Relaxed structures: Ti3Co3GeSi2

A uniaxial stress strained Ti3Co3GeSi2 along [0001]. Positive strain is tensile. The atoms and the rest of the lattice relaxed, so that the only stress is the imposed one.

Ti3Co3GeSi2 (P-6), -1.5% uniaxial strain along [0001], relaxed in r2SCAN (VASP):
{"group": "P-6", "cell": {"a": 6.067, "c": 3.64}, "sites": [["Co", "3j", 0.431, 0.3423, 0], ["Ge", "1a", 0, 0, 0], ["Si", "1c", "1/3", "2/3", 0], ["Si", "1f", "2/3", "1/3", 0.5], ["Ti", "3k", 0.0975, 0.3396, 0.5]]}

Ti3Co3GeSi2 (P-6), -1.5% uniaxial strain along [0001], relaxed in PBEsol (VASP):
{"group": "P-6", "cell": {"a": 6.05, "c": 3.614}, "sites": [["Co", "3j", 0.4307, 0.3419, 0], ["Ge", "1a", 0, 0, 0], ["Si", "1c", "1/3", "2/3", 0], ["Si", "1f", "2/3", "1/3", 0.5], ["Ti", "3k", 0.0962, 0.3391, 0.5]]}

Ti3Co3GeSi2 (P-6), +1.5% uniaxial strain along [0001], relaxed in r2SCAN (VASP):
{"group": "P-6", "cell": {"a": 6.008, "c": 3.751}, "sites": [["Co", "3j", 0.4318, 0.342, 0], ["Ge", "1a", 0, 0, 0], ["Si", "1c", "1/3", "2/3", 0], ["Si", "1f", "2/3", "1/3", 0.5], ["Ti", "3k", 0.1041, 0.3393, 0.5]]}

Ti3Co3GeSi2 (P-6), +1.5% uniaxial strain along [0001], relaxed in PBEsol (VASP):
{"group": "P-6", "cell": {"a": 5.988, "c": 3.724}, "sites": [["Co", "3j", 0.4318, 0.3416, 0], ["Ge", "1a", 0, 0, 0], ["Si", "1c", "1/3", "2/3", 0], ["Si", "1f", "2/3", "1/3", 0.5], ["Ti", "3k", 0.1031, 0.3388, 0.5]]}

Ti3Co3GeSi2 (P-6), +3% uniaxial strain along [0001], relaxed in r2SCAN (VASP):
{"group": "P-6", "cell": {"a": 5.983, "c": 3.806}, "sites": [["Co", "3j", 0.4321, 0.3419, 0], ["Ge", "1a", 0, 0, 0], ["Si", "1c", "1/3", "2/3", 0], ["Si", "1f", "2/3", "1/3", 0.5], ["Ti", "3k", 0.1078, 0.3391, 0.5]]}

Ti3Co3GeSi2 (P-6), +3% uniaxial strain along [0001], relaxed in PBEsol (VASP):
{"group": "P-6", "cell": {"a": 5.961, "c": 3.779}, "sites": [["Co", "3j", 0.4322, 0.3416, 0], ["Ge", "1a", 0, 0, 0], ["Si", "1c", "1/3", "2/3", 0], ["Si", "1f", "2/3", "1/3", 0.5], ["Ti", "3k", 0.1068, 0.3387, 0.5]]}

Ti3Co3GeSi2 (P-6), +3% uniaxial strain along [0001], other dimensions held, relaxed in r2SCAN (VASP):
{"group": "P-6", "cell": {"a": 6.036, "c": 3.806}, "sites": [["Co", "3j", 0.4321, 0.3421, 0], ["Ge", "1a", 0, 0, 0], ["Si", "1c", "1/3", "2/3", 0], ["Si", "1f", "2/3", "1/3", 0.5], ["Ti", "3k", 0.1062, 0.3394, 0.5]]}

Ti3Co3GeSi2 (P-6), +3% uniaxial strain along [0001], other dimensions held, relaxed in PBEsol (VASP):
{"group": "P-6", "cell": {"a": 6.018, "c": 3.779}, "sites": [["Co", "3j", 0.4321, 0.3418, 0], ["Ge", "1a", 0, 0, 0], ["Si", "1c", "1/3", "2/3", 0], ["Si", "1f", "2/3", "1/3", 0.5], ["Ti", "3k", 0.1052, 0.339, 0.5]]}
